CsSnI2Br (Imma)

This crystal was built from CsPbI2Br (P4/mmm) by replacing Pb by Sn, then rearranging the Br and I atoms into a pattern of space group C2/m.

How was it computed?
PBEsol: plane-wave DFT (Quantum ESPRESSO), gave the structure
HSE06@PBE: hybrid DFT (GPAW), at the PBEsol geometry
MACE-MPA-0: machine-learned potential, relaxed for itself

Computing times, on virtual CPUs of a shared server
Method | k-points | One run
PBEsol (Quantum ESPRESSO) | 4×4×4 | 5.6 min on 8 CPUs
r2SCAN (VASP) | 4×4×4 | not given
HSE06@PBE (GPAW) | 2×2×2 | not given
MACE-MPA-0 | n/a | under 1 s on 1 CPU
One run is the wall time to compute the 10-atom cell from scratch, at fixed geometry with those k-points, plus any analysis of its bands, orbitals and charges, which differs between methods.

A machine-learned potential finds that this structure, once disturbed, distorts and gains at least 11 meV per atom. Spin-orbit coupling is left out of the properties listed below, though the crystal holds I. The formation energy's elemental references include the Br2 molecule and the I2 molecule.

Where are the atoms?
data_CsSnI2Br
_symmetry_space_group_name_H-M 'Imma'
_symmetry_Int_Tables_number 74
_cell_length_a 8.419
_cell_length_b 12.288
_cell_length_c 8.395
_cell_angle_alpha 90
_cell_angle_beta 90
_cell_angle_gamma 90
loop_
_atom_site_label
_atom_site_fract_x
_atom_site_fract_y
_atom_site_fract_z
Br1 0.25 0.25 0.25
I1 0.25 0.25 0.75
I2 0 0 0
Cs1 0 0 0.5
Sn1 0 0.25 0.0153

What does the calculation predict?
Method | Band gap (eV) | Formation energy (eV/atom) | Volume per atom (Å³) | Bulk modulus (GPa)
PBEsol | 0.09 | −1.202 | 43.42 | n/a
HSE06@PBE | 0.47 | n/a | n/a | n/a
MACE-MPA-0 | n/a | −1.197 | 46.58 | 18

The PBEsol gap is so narrow that the bands may be crossed or inverted.

What is known of its stability?
At 0 K, local-orbital PBE in the program CP2K finds it unstable, with imaginary vibration at the zone centre (down to 29i cm⁻¹). In PBEsol another ordering, of space group P4/mmm, lies 2 meV/atom lower.